Relaxed structures: AgZnGa

Films of AgZnGa were cut with (100) or (110) faces. Each has the bulk's composition, and bare surfaces. The in-plane lattice was held at the bulk's, and all atoms relaxed.

AgZnGa (I4mm), relaxed in PBEsol:
{"group": "I4mm", "cell": {"a": 3.434, "c": 8.092}, "sites": [["Ag", "2a", 0, 0, 0.9993], ["Ga", "2a", 0, 0, 0.6672], ["Zn", "2a", 0, 0, 0.3348]]}

AgZnGa (I4mm), relaxed in r2SCAN+rVV10:
{"group": "I4mm", "cell": {"a": 3.447, "c": 8.083}, "sites": [["Ag", "2a", 0, 0, 0.9992], ["Ga", "2a", 0, 0, 0.6672], ["Zn", "2a", 0, 0, 0.3349]]}

The (100) surface of AgZnGa (I4mm), 12.1 Å film, relaxed in r2SCAN:
21
Lattice="3.4746 0 0 0 8.0999 0 0 0 23.3351" pbc="T T F"
Zn 1.737 1.304 6.609
Ag 1.737 4.058 6.56
Ga 1.737 6.8 6.638
Ga 0 2.69 8.079
Zn 0 5.384 8.148
Ag 0 0.009 8.391
Ag 1.737 4.051 9.911
Ga 1.737 6.71 9.93
Zn 1.737 1.387 9.963
Ga 0 2.701 11.668
Zn 0 5.357 11.668
Ag 0 8.08 11.668
Zn 1.737 1.387 13.372
Ag 1.737 4.051 13.424
Ga 1.737 6.71 13.405
Ag 0 0.009 14.944
Zn 0 5.384 15.187
Ga 0 2.69 15.256
Zn 1.737 1.304 16.726
Ga 1.737 6.8 16.697
Ag 1.737 4.058 16.775

The (100) surface of AgZnGa (I4mm), 12.1 Å film, relaxed in PBEsol:
21
Lattice="3.4341 0 0 0 8.0911 0 0 0 23.3351" pbc="T T F"
Zn 1.717 1.315 6.639
Ag 1.717 4.055 6.658
Ga 1.717 6.782 6.66
Ga 0 2.675 8.155
Zn 0 5.386 8.223
Ag 0 0.004 8.412
Ag 1.717 4.048 9.947
Zn 1.717 1.383 9.982
Ga 1.717 6.707 9.965
Ga 0 2.694 11.668
Zn 0 5.355 11.668
Ag 0 8.077 11.668
Zn 1.717 1.383 13.353
Ag 1.717 4.048 13.388
Ga 1.717 6.707 13.37
Ag 0 0.004 14.924
Zn 0 5.386 15.112
Ga 0 2.675 15.18
Zn 1.717 1.315 16.696
Ag 1.717 4.055 16.677
Ga 1.717 6.782 16.675

The (110) surface of AgZnGa (I4mm), 12.2 Å film, relaxed in r2SCAN:
15
Lattice="4.7369 0.0068 0 -2.1944 4.198 0 0 0 22.744" pbc="T T F"
Zn 3.599 0.695 6.443
Ga -1.051 3.507 6.439
Ag 1.268 2.105 6.483
Ga 2.43 1.402 8.922
Zn 0.127 2.795 8.912
Ag 0.001 0 8.981
Zn 3.585 0.703 11.372
Ag 1.265 2.106 11.372
Ga -1.022 3.489 11.372
Ag 0.001 0 13.763
Ga 2.43 1.402 13.822
Zn 0.127 2.795 13.832
Zn 3.599 0.695 16.301
Ag 1.268 2.105 16.261
Ga -1.051 3.507 16.305

The (110) surface of AgZnGa (I4mm), 12.2 Å film, relaxed in PBEsol:
15
Lattice="4.7183 -0.0153 0 -2.2054 4.1712 0 0 0 22.744" pbc="T T F"
Zn 3.579 0.673 6.501
Ga -1.06 3.479 6.492
Ag 1.253 2.08 6.569
Zn 0.108 2.773 8.949
Ag 0 0 9.007
Ga 2.418 1.376 8.957
Zn 3.567 0.681 11.372
Ag 1.25 2.082 11.372
Ga -1.034 3.463 11.372
Ag 0 0 13.737
Ga 2.418 1.376 13.787
Zn 0.108 2.773 13.795
Zn 3.579 0.673 16.243
Ag 1.253 2.08 16.175
Ga -1.06 3.479 16.252

The (110) surface of AgZnGa (I4mm), 12.2 Å film, relaxed in r2SCAN+rVV10:
15
Lattice="4.7195 -0.0054 0 -2.1971 4.1768 0 0 0 22.744" pbc="T T F"
Zn 3.583 0.681 6.47
Ag 1.258 2.088 6.527
Ga -1.054 3.486 6.462
Ga 2.419 1.386 8.946
Zn 0.116 2.778 8.936
Ag 4.719 -0.005 8.994
Zn 3.571 0.689 11.372
Ag 1.254 2.09 11.372
Ga -1.027 3.469 11.372
Ag 4.719 -0.005 13.75
Ga 2.419 1.386 13.798
Zn 0.116 2.778 13.808
Ag 1.258 2.088 16.217
Zn 3.583 0.681 16.274
Ga -1.054 3.486 16.282
